Relaxed structures: PbAl2GeO6

In PbAl2GeO6, every Ge atom was replaced by Si, Ti or Sn. Each began in the structure of PbAl2GeO6, and the atoms and the lattice relaxed within its symmetry.

PbAl2TiO6 (P-3m1), spin-polarized, unstable to distortion according to a learned potential, relaxed in PBE+D3(BJ) (VASP):
{"group": "P-3m1", "cell": {"a": 3.32, "c": 11.874}, "sites": [["Al", "2d", "1/3", "2/3", 0.2754], ["O", "2c", 0, 0, 0.3006], ["O", "2d", "1/3", "2/3", 0.1285], ["O", "2d", "1/3", "2/3", 0.4348], ["Pb", "1a", 0, 0, 0], ["Ti", "1b", 0, 0, 0.5]]}

PbAl2SnO6 (P-3m1), unstable to distortion according to a learned potential, relaxed in PBE+D3(BJ) (VASP):
{"group": "P-3m1", "cell": {"a": 3.435, "c": 11.997}, "sites": [["Al", "2d", "1/3", "2/3", 0.2692], ["O", "2c", 0, 0, 0.2986], ["O", "2d", "1/3", "2/3", 0.1262], ["O", "2d", "1/3", "2/3", 0.4306], ["Pb", "1a", 0, 0, 0], ["Sn", "1b", 0, 0, 0.5]]}

PbAl2SnO6 (P-3m1), held on the lattice of PbAl2GeO6, relaxed in PBE+D3(BJ) (VASP):
{"group": "P-3m1", "cell": {"a": 3.1, "c": 14.21}, "sites": [["Al", "2d", "1/3", "2/3", 0.2374], ["O", "2c", 0, 0, 0.2711], ["O", "2d", "1/3", "2/3", 0.1168], ["O", "2d", "1/3", "2/3", 0.4247], ["Pb", "1a", 0, 0, 0], ["Sn", "1b", 0, 0, 0.5]]}
